Computed properties of Hf2MoWO10 (Cm)

This crystal was modelled from SnWO5 (Pm; itself made from Ta2O5 by substitution) by replacing Sn by Hf, then replacing 50% of the W by Mo in an ordered pattern.

PBEsol: plane-wave DFT (VASP), gave the structure
MACE-MPA-0: machine-learned potential, relaxed for itself
SCAN: meta-GGA DFT (VASP), at the PBEsol geometry

Computing times, on virtual CPUs of a shared server
Method | k-points | One run
PBEsol (VASP) | 6×6×5 | 3.2 min on 4 CPUs
SCAN (VASP) | 6×6×5 | 4.5 min on 6 CPUs
MACE-MPA-0 | n/a | under 1 s on 1 CPU
One run is the wall time to compute the 14-atom cell from scratch, at fixed geometry with those k-points, plus any analysis of its bands, orbitals and charges, which differs between methods.

Spin-orbit coupling is left out of the properties listed below, though the crystal holds W.

The crystal is monoclinic (Cm). Its primitive cell in extended XYZ format, in Å:
14
Lattice="-3.8955 3.7789 0.0036 -3.8955 -3.7789 0.0036 2.9193 0 6.4223" pbc="T T T"
O -1.98 -1.899 5.112
O -1.98 1.899 5.112
O -3.274 -1.889 1.74
O -3.274 1.889 1.74
O -0.036 0 5.394
O -3.919 0 5.382
O -4.946 0 0.609
O -1.042 0 0.589
O -5.975 0 3.296
O -2.042 0 3.266
Hf -6.838 0 1.343
Hf -2.922 0 1.345
Mo 2.07 0 5.033
W -1.84 0 5.048

At 0 K, local-orbital LDA in the program SIESTA finds it unstable, with imaginary vibration at the zone centre (down to 101i cm⁻¹).

Property | Method and value
Band gap (eV) | PBEsol gives 0.39, SCAN gives 0.62
Formation energy (eV/atom) | PBEsol gives −2.647
Volume per atom (Å³) | PBEsol gives 13.51, MACE-MPA-0 gives 14.63
Harmonic-mean hole mass (m_e) | PBEsol gives 2.02, SCAN gives 2.05

In PBEsol the gap is direct in this ordered cell; the valence edge is mainly O p; the conduction edge is mainly Mo d, W d and O p. Local-orbital LDA in the program SIESTA disagrees on the band gap, giving 0.00 eV.